Crystal record: Ni6AuHg (P-6m2)

The starting structure is that of Ni3Au (P6_3/mmc), with half of the Au replaced by Hg in one ordered arrangement.

The geometry is from PBEsol (VASP, 450 eV cutoff) under symmetry constraints. Values from the machine-learned potential PET-OMat-S follow a separate relaxation.

Computing times, on virtual CPUs of a shared server
Method | k-points | One run
PBEsol (VASP) | 9×9×9 | 4 min on 2 CPUs
PET-OMat-S | n/a | under 1 s on 1 CPU
One run is the wall time to compute the 8-atom cell from scratch, at fixed geometry with those k-points, plus any analysis of its bands, orbitals and charges, which differs between methods.

The density of states is a broadened average over interpolated bands, and can be 20% or more from the value at the Fermi level itself. Bulk Ni6AuHg was computed with parallel spins. At its relaxed geometry under PBEsol, the lower of two antiparallel starts ends within 15 meV per magnetic atom, so the true order is left open.

data_Ni6AuHg
_symmetry_space_group_name_H-M 'P-6m2'
_symmetry_Int_Tables_number 187
_cell_length_a 5.2
_cell_length_b 5.2
_cell_length_c 4.216
_cell_angle_alpha 90
_cell_angle_beta 90
_cell_angle_gamma 120
loop_
_atom_site_label
_atom_site_fract_x
_atom_site_fract_y
_atom_site_fract_z
Ni1 0.3116 0.1558 0.5
Ni2 0.1598 0.3195 0
Au1 0.3333 0.6667 0.5
Hg1 0.6667 0.3333 0

Property | PBEsol | PET-OMat-S
Formation energy (eV/atom) | 0.119 | 0.148
Spin moment per atom (μB) | 0.30 | n/a
Volume per atom (Å³) | 12.34 | 12.87
Bulk modulus (GPa) | n/a | 168
Density of states at E_F (states/eV per atom) | 1.41 | n/a

It has no band gap in PBEsol, and the states at the Fermi level are mainly Ni d.

At 0 K, PET-OMat-S finds no imaginary vibration in a supercell of 64 atoms. In PBEsol it is unstable against its elements.